Ca2FeVO6 (C2/m)

The starting structure is that of Sr2CoWO6 (C2/m), with W replaced by V, Sr replaced by Ca, and Co replaced by Fe.

VASP relaxed the atoms and the lattice in PBE+U, with PBE PAW potentials (O, Ca_pv, V_pv, Fe_pv), a 520 eV cutoff, Gaussian smearing of 0.05 eV, U = 3.25 eV on V d, U = 5.3 eV on Fe d and 5×5×3 k-points along the computed cell's own vectors. r2SCAN was run once at that geometry, with no U, from the same starting spins. The spins are collinear and spin–orbit coupling is left out, so no moment has an orbital part. An atom's moment is the part within a sphere round it, so the atoms' moments needn't add up to the cell's. In a test, such moments on V to Ni lay typically 0.2 to 0.4 μB from measured ordered moments. In a test, a search of spin orders like the one below ended with antiparallel spins for three in four known antiferromagnets, and with parallel ones for seven in eight ferromagnets.

Computing times, on virtual CPUs of a shared server
Method | k-points | Work | Runs | Total CPU time
PBE+U (VASP) | 5×5×3 | 1 cell of 20 atoms, relaxed | 8 | 2.1 h
r2SCAN (VASP) | 5×5×3 | 1 cell of 20 atoms, fixed geometry | 1 | 41 min
A total includes any relaxation, mostly from another method's geometry, and further runs for band edges, spin states, other properties or references, whose cells and meshes can differ.

The PBE+U formation energy is against the pure elements, each relaxed by the same method but with no U on V or Fe. It includes the fitted corrections of Wang et al. (2021) that the Materials Project uses: −0.687 eV for each O, −1.700 eV for each V and −2.256 eV for each Fe. In a test on known compounds, such values lay typically 0.05 eV per atom from measured enthalpies, and over 0.18 in one case of ten. It doesn't show whether the crystal is stable against other compounds.

The crystal is monoclinic (C2/m). Its 20-atom cell in JSON:
{"lattice_angstrom": [[4.6716, -2.7145, 0.0134], [4.6716, 2.7145, 0.0134], [3.0252, 0.0, 8.8996]], "species": ["O", "O", "O", "O", "O", "O", "O", "O", "O", "O", "O", "O", "Ca", "Ca", "Ca", "Ca", "V", "V", "Fe", "Fe"], "fractional": [[0.672, 0.672, 0.0866], [0.828, 0.828, 0.4134], [0.3613, 0.8503, 0.3476], [0.1387, 0.6497, 0.1524], [0.6497, 0.1387, 0.1524], [0.8503, 0.3613, 0.3476], [0.172, 0.172, 0.5866], [0.328, 0.328, 0.9134], [0.8613, 0.3503, 0.8476], [0.6387, 0.1497, 0.6524], [0.1497, 0.6387, 0.6524], [0.3503, 0.8613, 0.8476], [0.1188, 0.1188, 0.1317], [0.3812, 0.3812, 0.3683], [0.6188, 0.6188, 0.6317], [0.8812, 0.8812, 0.8683], [0.75, 0.75, 0.25], [0.25, 0.25, 0.75], [0.5, 0.5, 0.0], [0.0, 0.0, 0.5]]}

Spin moments in μB, in the same order of atoms:
PBE+U: 0.06 −0.06 −0.07 0.07 0.07 −0.07 −0.06 0.06 0.07 −0.07 −0.07 0.07 0.00 0.00 0.00 0.00 0.00 0.00 4.26 −4.26
r2SCAN: 0.09 −0.09 −0.09 0.09 0.09 −0.09 −0.09 0.09 0.09 −0.09 −0.09 0.09 0.00 0.00 0.00 0.00 0.00 0.00 4.04 −4.04

Net spin moment of the 20-atom cell: PBE+U gives 0.00 μB, r2SCAN gives 0.00 μB
Formation energy: PBE+U gives −2.678 eV/atom
Volume: PBE+U gives 11.27 Å³ per atom

In PBE+U the state given has antiparallel spins that cancel, and a gap at the computed k-points. Its spins started with sizes of 5 μB on Fe. The cell was doubled to hold this order. The crystal was first relaxed from a start with parallel spins, and two other patterns of signs were then tried at that geometry. The lower lay 26 meV per atom of Fe below the first state, so it was relaxed in its turn and is the one given. The first had parallel spins, with a net moment of 10.00 μB for this cell. An order that wasn't tried may lie lower. The relaxation kept the symmetry of the atoms and their starting spins. Any distortions of under 0.02 Å were then averaged out.